Orthorhombic CaMgMn2Bi4 from first principles

The starting structure is that of CaMnBi2 (P4/nmm), with 1/2 of the Ca replaced by Mg in one ordered arrangement.

How was it computed?
We optimised the atoms and lattice with plane-wave PBEsol in VASP, keeping the symmetry. For comparison we relaxed it with the machine-learned potential PET-OMat-S and r2SCAN (VASP).

Computing times, on virtual CPUs of a shared Intel Xeon server
Method | k-points | One run
PBEsol (VASP) | 8×8×4 | 2.4 min on 12 CPUs
r2SCAN (VASP) | 8×8×4 | 5 min on 16 CPUs
PET-OMat-S | n/a | under 1 s on 1 CPU
One run is the wall time to compute the 8-atom cell from scratch, at fixed geometry with those k-points, plus any analysis of its bands, orbitals and charges, which differs between methods.

A machine-learned potential finds that this structure, once disturbed, distorts and gains at least 30 meV per atom. The relaxed crystal lies within 0.1 Å of the higher symmetry P4mm. In a test of crystals so near a higher symmetry, about one in twenty had stopped over 1 meV per atom short of its minimum. The formation energy's elemental references include antiferromagnetic fcc Mn. The density of states is a broadened average over interpolated bands, and can be 20% or more from the value at the Fermi level itself. Bulk CaMgMn2Bi4 was computed with one antiparallel order, which can lower its symmetry. At its relaxed geometry under PBEsol, the parallel order ends about 150 meV per magnetic atom higher, and no other order was tried.

What does the calculation predict?
Property | Method and value
Formation energy (eV/atom) | PBEsol gives −0.071, PET-OMat-S gives −0.031, r2SCAN gives −0.241
Volume per atom (Å³) | PBEsol gives 24.93, PET-OMat-S gives 26.42, r2SCAN gives 27.37
Density of states at E_F (states/eV per atom) | PBEsol gives 0.47, r2SCAN gives 0.21

It has no band gap in PBEsol, and the states at the Fermi level are mainly Mn d and Bi p. With 10×10×5 k-points in place of 8×8×4, PBEsol gives a density of states at E_F of 0.52 states/eV per atom.

What is known of its stability?
At 0 K, PET-OMat-S finds a vibration that is very soft or unstable.

Where are the atoms?
The crystal is orthorhombic (Pmm2). Its primitive cell in POSCAR format:
CaMgMn2Bi4
1.0
4.4316 0 0
0 4.4355 0
0 0 10.1461
Mg Ca Mn Bi
1 1 2 4
Direct
0 0 0.7633
0.5 0.5 0.2527
0 0.5 0.9908
0.5 0 0.9903
0 0.5 0.5114
0.5 0 0.5083
0 0 0.1567
0.5 0.5 0.8265